Relaxed structures: Nb3Ru4Al

Films of Nb3Ru4Al with (110) faces were cut to different thicknesses. Each has the bulk's composition, and bare surfaces. Indices refer to the conventional cell of the ordered crystal (P4/mmm). The in-plane lattice was held at the bulk's, and all atoms relaxed.

The (110) surface of Nb3Ru4Al (P4/mmm), 4.3 Å film, relaxed in r2SCAN:
16
Lattice="12.8046 0 0 0 4.3604 0 0 0 15.1679" pbc="T T F"
Nb 0 2.18 6.471
Nb 3.347 2.18 6.478
Al 6.402 2.18 6.492
Nb 9.458 2.18 6.478
Ru 4.767 0 6.63
Ru 8.038 0 6.63
Ru 1.587 0 6.666
Ru 11.218 0 6.666
Ru 1.587 2.18 8.502
Ru 4.767 2.18 8.538
Ru 8.038 2.18 8.538
Ru 11.218 2.18 8.502
Nb 0 0 8.697
Nb 3.347 0 8.69
Al 6.402 0 8.676
Nb 9.458 0 8.69

The (110) surface of Nb3Ru4Al (P4/mmm), 4.3 Å film, relaxed in PBEsol:
16
Lattice="12.7243 0 0 0 4.3359 0 0 0 15.1679" pbc="T T F"
Nb 0 2.168 6.481
Nb 3.327 2.168 6.479
Al 6.362 2.168 6.454
Nb 9.398 2.168 6.479
Ru 4.749 0 6.64
Ru 7.975 0 6.64
Ru 1.587 0 6.674
Ru 11.137 0 6.674
Ru 1.587 2.168 8.494
Ru 4.749 2.168 8.528
Ru 7.975 2.168 8.528
Ru 11.137 2.168 8.494
Nb 0 0 8.687
Nb 3.327 0 8.689
Al 6.362 0 8.714
Nb 9.398 0 8.689

The (110) surface of Nb3Ru4Al (P4/mmm), 6.5 Å film, relaxed in r2SCAN:
24
Lattice="12.8046 0 0 0 4.3604 0 0 0 17.3358" pbc="T T F"
Nb 0 2.18 6.373
Nb 3.388 2.18 6.375
Al 6.402 2.18 6.398
Nb 9.417 2.18 6.375
Ru 1.608 0 6.631
Ru 4.829 0 6.649
Ru 7.975 0 6.649
Ru 11.197 0 6.631
Nb 0 0 8.668
Nb 3.272 0 8.668
Al 6.402 0 8.668
Nb 9.532 0 8.668
Ru 1.553 2.18 8.668
Ru 4.726 2.18 8.668
Ru 8.079 2.18 8.668
Ru 11.251 2.18 8.668
Ru 1.608 0 10.705
Ru 4.829 0 10.687
Ru 7.975 0 10.687
Ru 11.197 0 10.705
Al 6.402 2.18 10.937
Nb 0 2.18 10.963
Nb 3.388 2.18 10.96
Nb 9.417 2.18 10.96

The (110) surface of Nb3Ru4Al (P4/mmm), 6.5 Å film, relaxed in PBEsol:
24
Lattice="12.7243 0 0 0 4.3359 0 0 0 17.3358" pbc="T T F"
Nb 0 2.168 6.392
Nb 3.356 2.168 6.396
Al 6.362 2.168 6.387
Nb 9.368 2.168 6.396
Ru 1.599 0 6.64
Ru 11.125 0 6.64
Ru 4.797 0 6.656
Ru 7.927 0 6.656
Nb 0 0 8.668
Nb 3.247 0 8.668
Al 6.362 0 8.668
Nb 9.477 0 8.668
Ru 1.546 2.168 8.668
Ru 4.705 2.168 8.668
Ru 8.019 2.168 8.668
Ru 11.178 2.168 8.668
Ru 1.599 0 10.695
Ru 4.797 0 10.68
Ru 7.927 0 10.68
Ru 11.125 0 10.695
Nb 0 2.168 10.943
Nb 3.356 2.168 10.939
Al 6.362 2.168 10.949
Nb 9.368 2.168 10.939

The (110) surface of Nb3Ru4Al (P4/mmm), 8.7 Å film, relaxed in r2SCAN:
32
Lattice="12.8046 0 0 0 4.3604 0 0 0 19.5036" pbc="T T F"
Nb 0 2.18 6.291
Nb 3.375 2.18 6.332
Nb 9.43 2.18 6.332
Al 6.402 2.18 6.414
Ru 1.594 0 6.62
Ru 4.822 0 6.642
Ru 7.983 0 6.642
Ru 11.21 0 6.62
Nb 0 0 8.589
Nb 3.301 0 8.594
Nb 9.503 0 8.594
Ru 1.587 2.18 8.624
Ru 11.218 2.18 8.624
Al 6.402 0 8.69
Ru 4.784 2.18 8.665
Ru 8.021 2.18 8.665
Ru 4.784 0 10.839
Ru 8.021 0 10.839
Al 6.402 2.18 10.814
Ru 1.587 0 10.88
Ru 11.218 0 10.88
Nb 0 2.18 10.915
Nb 3.301 2.18 10.909
Nb 9.503 2.18 10.909
Ru 1.594 2.18 12.884
Ru 4.822 2.18 12.861
Ru 7.983 2.18 12.861
Ru 11.21 2.18 12.884
Al 6.402 0 13.09
Nb 0 0 13.213
Nb 3.375 0 13.172
Nb 9.43 0 13.172

The (110) surface of Nb3Ru4Al (P4/mmm), 8.7 Å film, relaxed in PBEsol:
32
Lattice="12.7243 0 0 0 4.3359 0 0 0 19.5036" pbc="T T F"
Nb 0 2.168 6.324
Nb 3.337 2.168 6.369
Al 6.362 2.168 6.409
Nb 9.387 2.168 6.369
Ru 1.582 0 6.633
Ru 11.143 0 6.633
Ru 4.795 0 6.657
Ru 7.93 0 6.657
Nb 0 0 8.608
Nb 3.275 0 8.608
Nb 9.449 0 8.608
Ru 1.579 2.168 8.623
Ru 11.145 2.168 8.623
Al 6.362 0 8.695
Ru 4.761 2.168 8.669
Ru 7.964 2.168 8.669
Ru 4.761 0 10.834
Ru 7.964 0 10.834
Al 6.362 2.168 10.809
Ru 1.579 0 10.88
Ru 11.145 0 10.88
Nb 0 2.168 10.896
Nb 3.275 2.168 10.896
Nb 9.449 2.168 10.896
Ru 4.795 2.168 12.846
Ru 7.93 2.168 12.846
Ru 1.582 2.168 12.871
Ru 11.143 2.168 12.871
Nb 3.337 0 13.135
Al 6.362 0 13.094
Nb 9.387 0 13.135
Nb 0 0 13.18

The (110) surface of Nb3Ru4Al (P4/mmm), 10.8 Å film, relaxed in r2SCAN:
40
Lattice="12.8046 0 0 0 4.3604 0 0 0 21.6715" pbc="T T F"
Nb 0 2.18 6.267
Nb 3.382 2.18 6.326
Nb 9.423 2.18 6.326
Al 6.402 2.18 6.394
Ru 1.598 0 6.603
Ru 4.839 0 6.642
Ru 7.965 0 6.642
Ru 11.207 0 6.603
Nb 0 0 8.57
Nb 3.299 0 8.564
Nb 9.506 0 8.564
Ru 1.599 2.18 8.594
Ru 11.205 2.18 8.594
Al 6.402 0 8.7
Ru 4.808 2.18 8.674
Ru 7.996 2.18 8.674
Ru 1.613 0 10.836
Ru 4.822 0 10.836
Ru 7.983 0 10.836
Ru 11.192 0 10.836
Nb 0 2.18 10.836
Nb 3.298 2.18 10.836
Al 6.402 2.18 10.836
Nb 9.506 2.18 10.836
Al 6.402 0 12.972
Ru 4.808 2.18 12.998
Ru 7.996 2.18 12.998
Nb 0 0 13.101
Nb 3.299 0 13.108
Nb 9.506 0 13.108
Ru 1.599 2.18 13.078
Ru 11.205 2.18 13.078
Ru 4.839 0 15.029
Ru 7.965 0 15.029
Ru 1.598 0 15.068
Ru 11.207 0 15.068
Nb 3.382 2.18 15.346
Al 6.402 2.18 15.278
Nb 9.423 2.18 15.346
Nb 0 2.18 15.404

The (110) surface of Nb3Ru4Al (P4/mmm), 10.8 Å film, relaxed in PBEsol:
40
Lattice="12.7243 0 0 0 4.3359 0 0 0 21.6715" pbc="T T F"
Nb 0 2.168 6.321
Nb 3.351 2.168 6.375
Al 6.362 2.168 6.392
Nb 9.373 2.168 6.375
Ru 1.585 0 6.624
Ru 11.139 0 6.624
Ru 4.811 0 6.663
Ru 7.913 0 6.663
Nb 0 0 8.608
Nb 3.272 0 8.592
Nb 9.452 0 8.592
Ru 1.59 2.168 8.6
Ru 11.134 2.168 8.6
Al 6.362 0 8.71
Ru 4.789 2.168 8.683
Ru 7.935 2.168 8.683
Ru 1.612 0 10.836
Ru 4.799 0 10.836
Ru 7.926 0 10.836
Ru 11.112 0 10.836
Nb 0 2.168 10.836
Nb 3.274 2.168 10.836
Al 6.362 2.168 10.836
Nb 9.45 2.168 10.836
Al 6.362 0 12.962
Ru 4.789 2.168 12.989
Ru 7.935 2.168 12.989
Nb 0 0 13.063
Nb 3.272 0 13.08
Nb 9.452 0 13.08
Ru 1.59 2.168 13.072
Ru 11.134 2.168 13.072
Ru 1.585 0 15.047
Ru 4.811 0 15.008
Ru 7.913 0 15.008
Ru 11.139 0 15.047
Nb 3.351 2.168 15.296
Al 6.362 2.168 15.28
Nb 9.373 2.168 15.296
Nb 0 2.168 15.351
